Computed properties of Y2CHI (P3m1)

The starting structure is that of Y2CI2 (P-3m1), with half of the I replaced by H in one ordered arrangement.

We optimised the atoms and lattice with plane-wave PBE+D3(BJ) in VASP, keeping the symmetry. We then ran G0W0@PBE (ABINIT) and r2SCAN (GPAW) on the result. For comparison we relaxed it with the machine-learned potential PET-OMat-S+D3(BJ).

Computing times, on virtual CPUs of a shared server
Method | k-points | One run
PBE+D3(BJ) (VASP) | 8×8×3 | not given
r2SCAN (GPAW) | 8×8×3 | 2 min on 2 CPUs
HSE06@PBE (GPAW) | 5×5×2 | 40 s on 2 CPUs
G0W0@PBE (ABINIT) | 4×4×2 | not given
PET-OMat-S+D3(BJ) | n/a | under 1 s on 1 CPU
One run is the wall time to compute the 5-atom cell from scratch, at fixed geometry with those k-points, plus any analysis of its bands, orbitals and charges, which differs between methods.

The G0W0@PBE gap is rough, as its k-mesh is coarse. Spin-orbit coupling is left out of the properties listed below, though the crystal holds I. The formation energy's elemental references include diamond-cubic C and the I2 molecule.

Trigonal, P3m1 (No. 156), with a = 3.727 Å, c = 8.117 Å
H 1b (1/3, 2/3, 0.714)
C 1a (0, 0, 0.972)
Y 1b (1/3, 2/3, 0.119), 1c (2/3, 1/3, 0.794)
I 1c (2/3, 1/3, 0.401)

Band gap (eV): PBE+D3(BJ) gives 0.64, G0W0@PBE gives 1.19, r2SCAN gives 0.92
Formation energy (eV/atom): PBE+D3(BJ) gives −0.878, PET-OMat-S+D3(BJ) gives −0.900
Volume per atom (Å³): PBE+D3(BJ) gives 19.52, PET-OMat-S+D3(BJ) gives 19.43
Bulk modulus (GPa): PBE+D3(BJ) gives 70, PET-OMat-S+D3(BJ) gives 71
Harmonic-mean electron mass (m_e): PBE+D3(BJ) gives 0.792, r2SCAN gives 0.780
Harmonic-mean hole mass (m_e): PBE+D3(BJ) gives 0.95, r2SCAN gives 0.99

In PBE+D3(BJ) the gap is indirect; the conduction edge is mainly Y d.

At 0 K, PBE+D3(BJ) finds no imaginary vibration at the zone centre.